Relaxed structures: Ag2Au6InSb

In Ag2Au6InSb, every In atom was replaced by Ga, Ge or Bi. Each began in the structure of Ag2Au6InSb, and the atoms and the lattice relaxed within its symmetry.

Ag2Au6InSb (C2), relaxed in r2SCAN (VASP):
{"group": "C2", "cell": {"a": 5.056, "b": 15.072, "c": 5.023, "beta": 102.66}, "sites": [["Ag", "2a", 0, 0.1477, 0], ["Ag", "2b", 0, 0.8545, 0.5], ["Au", "2a", 0, 0.5478, 0], ["Au", "2a", 0, 0.753, 0], ["Au", "2a", 0, 0.951, 0], ["Au", "2b", 0, 0.0492, 0.5], ["Au", "2b", 0, 0.2526, 0.5], ["Au", "2b", 0, 0.4467, 0.5], ["In", "2a", 0, 0.3509, 0], ["Sb", "2b", 0, 0.6466, 0.5]]}

Ag2Au6InSb (C2), relaxed in HISS (our DFT code):
{"group": "C2", "cell": {"a": 5.045, "b": 15.137, "c": 5.026, "beta": 104.69}, "sites": [["Ag", "2a", 0, 0.1481, 0], ["Ag", "2b", 0, 0.8537, 0.5], ["Au", "2a", 0, 0.5474, 0], ["Au", "2a", 0, 0.7525, 0], ["Au", "2a", 0, 0.9504, 0], ["Au", "2b", 0, 0.049, 0.5], ["Au", "2b", 0, 0.253, 0.5], ["Au", "2b", 0, 0.4476, 0.5], ["In", "2a", 0, 0.3516, 0], ["Sb", "2b", 0, 0.6467, 0.5]]}

Ag2Au6GaSb (C2), relaxed in r2SCAN (VASP):
{"group": "C2", "cell": {"a": 4.955, "b": 15.444, "c": 4.897, "beta": 104.01}, "sites": [["Ag", "2a", 0, 0.1487, 0], ["Ag", "2b", 0, 0.8533, 0.5], ["Au", "2a", 0, 0.5445, 0], ["Au", "2a", 0, 0.7579, 0], ["Au", "2a", 0, 0.9484, 0], ["Au", "2b", 0, 0.0465, 0.5], ["Au", "2b", 0, 0.2554, 0.5], ["Au", "2b", 0, 0.4427, 0.5], ["Ga", "2a", 0, 0.3532, 0], ["Sb", "2b", 0, 0.6494, 0.5]]}

Ag2Au6GaSb (C2), relaxed in HSE06 (our DFT code):
{"group": "C2", "cell": {"a": 4.964, "b": 15.341, "c": 4.923, "beta": 103.74}, "sites": [["Ag", "2a", 0, 0.1489, 0], ["Ag", "2b", 0, 0.8528, 0.5], ["Au", "2a", 0, 0.5448, 0], ["Au", "2a", 0, 0.7565, 0], ["Au", "2a", 0, 0.948, 0], ["Au", "2b", 0, 0.0469, 0.5], ["Au", "2b", 0, 0.2553, 0.5], ["Au", "2b", 0, 0.4439, 0.5], ["Ga", "2a", 0, 0.3541, 0], ["Sb", "2b", 0, 0.649, 0.5]]}

Ag2Au6GaSb (C2), relaxed in HISS (our DFT code):
{"group": "C2", "cell": {"a": 4.949, "b": 15.324, "c": 4.913, "beta": 103.66}, "sites": [["Ag", "2a", 0, 0.1492, 0], ["Ag", "2b", 0, 0.8525, 0.5], ["Au", "2a", 0, 0.5447, 0], ["Au", "2a", 0, 0.7561, 0], ["Au", "2a", 0, 0.9475, 0], ["Au", "2b", 0, 0.047, 0.5], ["Au", "2b", 0, 0.2554, 0.5], ["Au", "2b", 0, 0.4439, 0.5], ["Ga", "2a", 0, 0.3548, 0], ["Sb", "2b", 0, 0.6488, 0.5]]}

Ag2Au6GeSb (C2), relaxed in r2SCAN (VASP):
{"group": "C2", "cell": {"a": 5.037, "b": 14.784, "c": 5.064, "beta": 102.95}, "sites": [["Ag", "2a", 0, 0.8529, 0], ["Ag", "2b", 0, 0.1477, 0.5], ["Au", "2a", 0, 0.0478, 0], ["Au", "2a", 0, 0.2512, 0], ["Au", "2a", 0, 0.4448, 0], ["Au", "2b", 0, 0.5472, 0.5], ["Au", "2b", 0, 0.7518, 0.5], ["Au", "2b", 0, 0.9479, 0.5], ["Ge", "2b", 0, 0.359, 0.5], ["Sb", "2a", 0, 0.6495, 0]]}

Ag2Au6GeSb (C2), relaxed in HSE06 (our DFT code):
{"group": "C2", "cell": {"a": 5.063, "b": 14.936, "c": 5.076, "beta": 107.16}, "sites": [["Ag", "2a", 0, 0.8526, 0], ["Ag", "2b", 0, 0.1476, 0.5], ["Au", "2a", 0, 0.0475, 0], ["Au", "2a", 0, 0.2521, 0], ["Au", "2a", 0, 0.446, 0], ["Au", "2b", 0, 0.5463, 0.5], ["Au", "2b", 0, 0.7522, 0.5], ["Au", "2b", 0, 0.9477, 0.5], ["Ge", "2b", 0, 0.3583, 0.5], ["Sb", "2a", 0, 0.6496, 0]]}

Ag2Au6GeSb (C2), relaxed in HISS (our DFT code):
{"group": "C2", "cell": {"a": 5.056, "b": 14.909, "c": 5.071, "beta": 107.26}, "sites": [["Ag", "2a", 0, 0.8523, 0], ["Ag", "2b", 0, 0.1473, 0.5], ["Au", "2a", 0, 0.0475, 0], ["Au", "2a", 0, 0.2519, 0], ["Au", "2a", 0, 0.4463, 0], ["Au", "2b", 0, 0.5462, 0.5], ["Au", "2b", 0, 0.7513, 0.5], ["Au", "2b", 0, 0.947, 0.5], ["Ge", "2b", 0, 0.36, 0.5], ["Sb", "2a", 0, 0.6502, 0]]}

Ag2Au6BiSb (C2), relaxed in r2SCAN (VASP):
{"group": "C2", "cell": {"a": 5.038, "b": 16.082, "c": 5.047, "beta": 107.35}, "sites": [["Ag", "2a", 0, 0.8567, 0], ["Ag", "2b", 0, 0.1437, 0.5], ["Au", "2a", 0, 0.0449, 0], ["Au", "2a", 0, 0.2432, 0], ["Au", "2a", 0, 0.4553, 0], ["Au", "2b", 0, 0.5518, 0.5], ["Au", "2b", 0, 0.7464, 0.5], ["Au", "2b", 0, 0.958, 0.5], ["Bi", "2b", 0, 0.3505, 0.5], ["Sb", "2a", 0, 0.6494, 0]]}

Ag2Au6BiSb (C2), relaxed in HSE06 (our DFT code):
{"group": "C2", "cell": {"a": 5.114, "b": 15.569, "c": 5.104, "beta": 106.75}, "sites": [["Ag", "2a", 0, 0.1441, 0], ["Ag", "2b", 0, 0.855, 0.5], ["Au", "2a", 0, 0.5518, 0], ["Au", "2a", 0, 0.7478, 0], ["Au", "2a", 0, 0.956, 0], ["Au", "2b", 0, 0.0452, 0.5], ["Au", "2b", 0, 0.2436, 0.5], ["Au", "2b", 0, 0.4553, 0.5], ["Bi", "2a", 0, 0.3511, 0], ["Sb", "2b", 0, 0.65, 0.5]]}

Ag2Au6BiSb (C2), relaxed in HISS (our DFT code):
{"group": "C2", "cell": {"a": 5.105, "b": 15.539, "c": 5.1, "beta": 106.71}, "sites": [["Ag", "2a", 0, 0.1442, 0], ["Ag", "2b", 0, 0.8549, 0.5], ["Au", "2a", 0, 0.5517, 0], ["Au", "2a", 0, 0.7476, 0], ["Au", "2a", 0, 0.9557, 0], ["Au", "2b", 0, 0.0456, 0.5], ["Au", "2b", 0, 0.2439, 0.5], ["Au", "2b", 0, 0.4554, 0.5], ["Bi", "2a", 0, 0.3512, 0], ["Sb", "2b", 0, 0.6498, 0.5]]}

Ag2Au6GeSb (C2), held on the lattice of Ag2Au6InSb, relaxed in PBEsol (our DFT code):
{"group": "C2", "cell": {"a": 5.029, "b": 14.87, "c": 5.016, "beta": 106.03}, "sites": [["Ag", "2a", 0, 0.1476, 0], ["Ag", "2b", 0, 0.8533, 0.5], ["Au", "2a", 0, 0.547, 0], ["Au", "2a", 0, 0.7539, 0], ["Au", "2a", 0, 0.9492, 0], ["Au", "2b", 0, 0.0472, 0.5], ["Au", "2b", 0, 0.2519, 0.5], ["Au", "2b", 0, 0.4452, 0.5], ["Ge", "2a", 0, 0.3555, 0], ["Sb", "2b", 0, 0.649, 0.5]]}

Ag2Au6GeSb (C2), held on the lattice of Ag2Au6InSb, relaxed in r2SCAN (VASP):
{"group": "C2", "cell": {"a": 5.058, "b": 15.069, "c": 5.024, "beta": 102.87}, "sites": [["Ag", "2a", 0, 0.1469, 0], ["Ag", "2b", 0, 0.8525, 0.5], ["Au", "2a", 0, 0.5472, 0], ["Au", "2a", 0, 0.7524, 0], ["Au", "2a", 0, 0.9479, 0], ["Au", "2b", 0, 0.0465, 0.5], ["Au", "2b", 0, 0.2509, 0.5], ["Au", "2b", 0, 0.4436, 0.5], ["Ge", "2a", 0, 0.3613, 0], ["Sb", "2b", 0, 0.6508, 0.5]]}

Ag2Au6GeSb (C2), held on the lattice of Ag2Au6InSb, relaxed in HSE06 (our DFT code):
{"group": "C2", "cell": {"a": 5.057, "b": 15.156, "c": 5.037, "beta": 104.71}, "sites": [["Ag", "2a", 0, 0.1474, 0], ["Ag", "2b", 0, 0.8525, 0.5], ["Au", "2a", 0, 0.5465, 0], ["Au", "2a", 0, 0.7526, 0], ["Au", "2a", 0, 0.948, 0], ["Au", "2b", 0, 0.0467, 0.5], ["Au", "2b", 0, 0.2527, 0.5], ["Au", "2b", 0, 0.4456, 0.5], ["Ge", "2a", 0, 0.3584, 0], ["Sb", "2b", 0, 0.6496, 0.5]]}

Ag2Au6GeSb (C2), held on the lattice of Ag2Au6InSb, relaxed in HISS (our DFT code):
{"group": "C2", "cell": {"a": 5.046, "b": 15.136, "c": 5.027, "beta": 104.77}, "sites": [["Ag", "2a", 0, 0.1472, 0], ["Ag", "2b", 0, 0.852, 0.5], ["Au", "2a", 0, 0.5463, 0], ["Au", "2a", 0, 0.7516, 0], ["Au", "2a", 0, 0.9472, 0], ["Au", "2b", 0, 0.0467, 0.5], ["Au", "2b", 0, 0.2526, 0.5], ["Au", "2b", 0, 0.4458, 0.5], ["Ge", "2a", 0, 0.3602, 0], ["Sb", "2b", 0, 0.6504, 0.5]]}
